Relaxed structures: WC3O8

Hydrostatic pressure was applied to WC3O8. The atoms and the lattice relaxed at each pressure.

WC3O8 (C2), at 4 GPa, relaxed in PBEsol (VASP):
{"group": "C2", "cell": {"a": 5.466, "b": 5.951, "c": 6.624, "beta": 91.38}, "sites": [["C", "2a", 0, 0.2624, 0], ["C", "4c", 0.2299, 0.9923, 0.1983], ["O", "4c", 0.0329, 0.8636, 0.2114], ["O", "4c", 0.0439, 0.3843, 0.8238], ["O", "4c", 0.2121, 0.1432, 0.0418], ["O", "4c", 0.2461, 0.582, 0.5904], ["W", "2b", 0, 0.8068, 0.5]]}

WC3O8 (C2), at 8 GPa, relaxed in PBEsol (VASP):
{"group": "C2", "cell": {"a": 5.406, "b": 5.899, "c": 6.575, "beta": 91.86}, "sites": [["C", "2a", 0, 0.2619, 0], ["C", "4c", 0.2322, 0.9918, 0.1982], ["O", "4c", 0.0339, 0.861, 0.2089], ["O", "4c", 0.0393, 0.3841, 0.8217], ["O", "4c", 0.2143, 0.1419, 0.0395], ["O", "4c", 0.2469, 0.5834, 0.5902], ["W", "2b", 0, 0.8137, 0.5]]}

WC3O8 (C2), at 16 GPa, relaxed in PBEsol (VASP):
{"group": "C2", "cell": {"a": 5.317, "b": 5.817, "c": 6.481, "beta": 92.95}, "sites": [["C", "2a", 0, 0.2612, 0], ["C", "4c", 0.2369, 0.9908, 0.1981], ["O", "4c", 0.0307, 0.384, 0.8179], ["O", "4c", 0.0377, 0.8558, 0.2049], ["O", "4c", 0.2173, 0.1394, 0.0357], ["O", "4c", 0.2467, 0.5867, 0.5899], ["W", "2b", 0, 0.8253, 0.5]]}
